Orthorhombic Sr3Ru2CrO9 from first principles

The starting structure is that of Ba3Ru2CuO9 (Cmcm), with Cu replaced by Cr, and Ba replaced by Sr.

Method
VASP relaxed the atoms and the lattice in PBE+U, with PBE PAW potentials (O, Cr_pv, Sr_sv, Ru_pv), a 520 eV cutoff, Gaussian smearing of 0.05 eV, U = 3.7 eV on Cr d and 5×5×2 k-points along the computed cell's own vectors. r2SCAN was run once at that geometry, with no U, from the same starting spins. Its potential for Cr has the 3p shell in the core. The spins are collinear and spin–orbit coupling is left out, so no moment has an orbital part. An atom's moment is the part within a sphere round it, so the atoms' moments needn't add up to the cell's. In a test, such moments on V to Ni lay typically 0.2 to 0.4 μB from measured ordered moments. In a test, a search of spin orders like the one below ended with antiparallel spins for three in four known antiferromagnets, and with parallel ones for seven in eight ferromagnets.

Computing times, on virtual CPUs of a shared Intel Xeon server
Method | k-points | Work | Runs | Total CPU time
PBE+U (VASP) | 5×5×2 | 1 cell of 30 atoms, relaxed | 7 | 13 h
r2SCAN (VASP) | 5×5×2 | 1 cell of 30 atoms, fixed geometry | 1 | 4.5 h
A total includes any relaxation, mostly from another method's geometry, and further runs for band edges, spin states, other properties or references, whose cells and meshes can differ.

A machine-learned potential finds that the relaxed structure, once disturbed, distorts and gains about 11 meV per atom or more. In a metal, r2SCAN tends to overstate moments. The PBE+U formation energy is against the pure elements, each relaxed by the same method but with no U on Cr. It includes the fitted corrections of Wang et al. (2021) that the Materials Project uses: −0.687 eV for each O and −1.999 eV for each Cr. In a test on known compounds, such values lay typically 0.05 eV per atom from measured enthalpies, and over 0.18 in one case of ten. It doesn't show whether the crystal is stable against other compounds.

Results
Net spin moment of the 30-atom cell: PBE+U gives 0.00 μB, r2SCAN gives 0.01 μB
Formation energy: PBE+U gives −2.385 eV/atom
Volume: PBE+U gives 12.62 Å³ per atom

In PBE+U the state given has antiparallel spins that cancel, and no gap or one of under 0.1 eV. Its spins started with sizes of 4 μB on Cr and 2 μB on Ru. The crystal was first relaxed from a start with parallel spins, and two other patterns of signs were then tried at that geometry. The lower lay 55 meV per atom of Cr or Ru below the first state, so it was relaxed in its turn and is the one given. The first had parallel spins, with a net moment of 11.96 μB for this cell. An order that wasn't tried may lie lower. The relaxation kept the symmetry of the atoms and their starting spins. Any distortions of under 0.02 Å were then averaged out.

Structure
The crystal is orthorhombic (Cmcm). Its 30-atom cell in POSCAR format:
Sr3Ru2CrO9
1.0
2.8109 -4.8529 0
2.8109 4.8529 0
0 0 13.8759
O Cr Sr Ru
18 2 6 4
Direct
0.8245 0.6786 0.9127
0.6786 0.8245 0.0873
0.1755 0.3214 0.4127
0.3214 0.1755 0.5873
0.1755 0.3214 0.0873
0.3214 0.1755 0.9127
0.8245 0.6786 0.5873
0.6786 0.8245 0.4127
0.1786 0.8214 0.0722
0.8214 0.1786 0.9278
0.8214 0.1786 0.5722
0.1786 0.8214 0.4278
0.4964 0.5036 0.25
0.5036 0.4964 0.75
0.4882 0.9919 0.25
0.9919 0.4882 0.75
0.5118 0.0081 0.75
0.0081 0.5118 0.25
0 0 0
0 0 0.5
0.6675 0.3325 0.089
0.3325 0.6675 0.911
0.3325 0.6675 0.589
0.6675 0.3325 0.411
0.9994 0.0006 0.75
0.0006 0.9994 0.25
0.6645 0.3355 0.8396
0.3355 0.6645 0.1604
0.3355 0.6645 0.3396
0.6645 0.3355 0.6604

Spin moments in μB, in the same order of atoms:
PBE+U: −0.10 −0.10 0.10 0.10 −0.10 −0.10 0.10 0.10 −0.11 −0.11 0.11 0.11 0.00 0.00 0.00 0.00 0.00 0.00 2.76 −2.76 0.00 0.00 0.00 0.00 0.00 0.00 −1.09 −1.09 1.09 1.09
r2SCAN: −0.10 −0.10 0.10 0.10 −0.10 −0.10 0.10 0.10 −0.12 −0.12 0.12 0.12 0.00 0.00 0.00 0.00 0.00 0.00 2.58 −2.58 0.00 0.00 0.00 0.00 0.00 0.00 −1.32 −1.32 1.32 1.32